Relaxed structures: BaSi2

In BaSi2, one Ba atom in 8 (9-fold site) was replaced by Ti or Er. All runs used one cell of 24 atoms, in which the atoms and the lattice relaxed.

BaSi2 (Pnma), relaxed in r2SCAN+D3(BJ) (our DFT code):
{"group": "Pnma", "cell": {"a": 8.958, "b": 6.713, "c": 11.527}, "sites": [["Ba", "4c", 0.0145, 0.25, 0.1922], ["Ba", "4c", 0.1596, 0.75, 0.4046], ["Si", "4c", 0.0855, 0.75, 0.0899], ["Si", "4c", 0.1972, 0.25, 0.4659], ["Si", "8d", 0.1937, 0.0724, 0.6446]]}

Ti substituting for Ba (9-fold site) in BaSi2 (Pnma), 1 in 8, spin-polarized, relaxed in HSE06 (our DFT code):
24
Lattice="0 -6.5838 0 -8.7631 0 -0.0448 -0.0563 0 -11.4591" pbc="T T T"
Si -6.018 -1.646 -11.289
Ba -5.762 -4.938 -10.455
Si -0.7 -4.938 -10.44
Si -2.657 -6.128 -9.778
Si -2.657 -3.748 -9.778
Ba -0.045 -1.646 -9.236
Ba -4.547 -1.646 -8.01
Si -6.984 -6.123 -7.276
Si -6.984 -3.753 -7.276
Ba -1.475 -4.938 -6.734
Si -5.018 -4.938 -6.553
Si -1.91 -1.646 -6.08
Si -6.98 -4.938 -5.204
Si -3.982 -1.646 -4.793
Ba -7.591 -1.646 -4.659
Si -2.068 -2.874 -4.033
Si -2.068 -0.418 -4.033
Ti -4.531 -4.938 -3.605
Ba -8.676 -4.938 -2.301
Si -5.902 -2.844 -1.914
Si -5.902 -0.448 -1.914
Si -7.896 -1.646 -1.229
Ba -2.862 -1.646 -1.075
Si -2.617 -4.938 -0.383

Ti substituting for Ba (9-fold site) in BaSi2 (Pnma), 1 in 8, spin-polarized, relaxed in PBEsol (VASP):
24
Lattice="0 -6.4345 0 -8.5528 0 0.053 0.0719 0 -11.1509" pbc="T T T"
Si -5.636 -1.609 -10.89
Si -0.623 -4.826 -10.279
Ba -5.6 -4.826 -10.089
Si -2.568 -6.018 -9.569
Si -2.568 -3.634 -9.569
Ba -8.481 -1.609 -8.94
Ba -4.399 -1.609 -7.801
Si -6.723 -6.011 -6.932
Si -6.723 -3.641 -6.932
Ba -1.359 -4.826 -6.589
Si -4.698 -4.826 -6.283
Si -1.876 -1.609 -5.927
Si -6.573 -4.826 -4.828
Si -3.983 -1.609 -4.584
Ba -7.429 -1.609 -4.431
Si -2.057 -2.875 -3.884
Si -2.057 -0.343 -3.884
Ti -4.238 -4.826 -3.185
Ba -8.429 -4.826 -2.173
Si -5.629 -2.828 -1.836
Si -5.629 -0.39 -1.836
Si -7.642 -1.609 -1.162
Ba -2.673 -1.609 -1.002
Si -2.733 -4.826 -0.515

Ti substituting for Ba (9-fold site) in BaSi2 (Pnma), 1 in 8, spin-polarized, relaxed in r2SCAN (our DFT code):
24
Lattice="0 -6.6021 0 -8.7769 0 -0.0679 -0.0862 0 -11.5318" pbc="T T T"
Si -6.055 -1.651 -11.406
Ba -5.798 -4.952 -10.547
Si -0.707 -4.952 -10.496
Si -2.662 -6.14 -9.828
Si -2.662 -3.764 -9.828
Ba -8.831 -1.651 -9.348
Ba -4.564 -1.651 -8.088
Si -6.998 -6.138 -7.33
Si -6.998 -3.765 -7.33
Ba -1.499 -4.952 -6.765
Si -5.045 -4.952 -6.585
Si -1.938 -1.651 -6.11
Si -7.01 -4.952 -5.256
Si -4.025 -1.651 -4.856
Ba -7.619 -1.651 -4.71
Si -2.13 -2.882 -4.064
Si -2.13 -0.419 -4.064
Ti -4.603 -4.952 -3.685
Ba -8.704 -4.952 -2.349
Si -5.907 -2.852 -1.96
Si -5.907 -0.449 -1.96
Si -7.903 -1.651 -1.272
Ba -2.843 -1.651 -1.068
Si -2.596 -4.952 -0.357

Ti substituting for Ba (9-fold site) in BaSi2 (Pnma), 1 in 8, spin-polarized, relaxed in r2SCAN+D3(BJ) (our DFT code):
24
Lattice="0 -6.5554 0 -8.7013 0 -0.0521 -0.0657 0 -11.4316" pbc="T T T"
Si -5.965 -1.639 -11.282
Ba -5.753 -4.917 -10.436
Si -0.686 -4.917 -10.42
Si -2.637 -6.101 -9.752
Si -2.637 -3.732 -9.752
Ba -8.742 -1.639 -9.252
Ba -4.526 -1.639 -8.021
Si -6.933 -6.1 -7.249
Si -6.933 -3.734 -7.249
Ba -1.474 -4.917 -6.715
Si -4.971 -4.917 -6.53
Si -1.923 -1.639 -6.064
Si -6.914 -4.917 -5.179
Si -4.006 -1.639 -4.8
Ba -7.557 -1.639 -4.648
Si -2.11 -2.87 -4.023
Si -2.11 -0.407 -4.023
Ti -4.517 -4.917 -3.61
Ba -8.618 -4.917 -2.316
Si -5.835 -2.838 -1.932
Si -5.835 -0.44 -1.932
Si -7.83 -1.639 -1.246
Ba -2.794 -1.639 -1.049
Si -2.599 -4.917 -0.379
